Crystal record: WMoS6 (Amm2)

WMoS6 was modelled from WMoO6 (Amm2; itself made from MoO3 by substitution) by replacing O by S.

rVV10: plane-wave DFT (our DFT code), gave the structure

Computing times, on virtual CPUs of a shared Intel Xeon (Granite Rapids) server
Method | k-points | One run
rVV10 (our DFT code) | 8×8×8 | 2.1 min on 2 CPUs
HSE03 (our DFT code) | 4×4×4 | 8 min on 2 CPUs
One run is the wall time to compute the 8-atom cell from scratch, at fixed geometry with those k-points, plus any analysis of its bands, orbitals and charges, which differs between methods.

The density of states is a broadened average over interpolated bands, and can be 20% or more from the value at the Fermi level itself. The formation energy's elemental references include the S8 molecule. The geometry comes from the rVV10 functional, which tends to make lattice constants too large, by up to about 3%.

The crystal is orthorhombic (Amm2). Its primitive cell in extended XYZ format, in Å:
8
Lattice="-4.6514 0 0 0 4.3761 0 0 -2.1881 -9.0159" pbc="T T T"
S -2.326 2.188 -7.523
S 0 0 -1.537
S -2.326 2.188 -1.054
S 0 0 -7.941
S -2.326 0 -4.119
S 0 2.188 -4.895
Mo 0 2.188 -7.013
W -2.326 0 -1.982

Formation energy (eV/atom): rVV10 gives −0.322
Volume per atom (Å³): rVV10 gives 22.94
Density of states at E_F (states/eV per atom): rVV10 gives 0.33
Highest phonon at Γ (cm⁻¹): rVV10 gives 517

It has no band gap in rVV10, and the states at the Fermi level are mainly S p and Mo d. Local-orbital vdW-DF-cx in the program SIESTA has no result, as it relaxes the crystal to another structure.

At 0 K, rVV10 finds it unstable, with imaginary vibration at the zone centre (down to 101i cm⁻¹).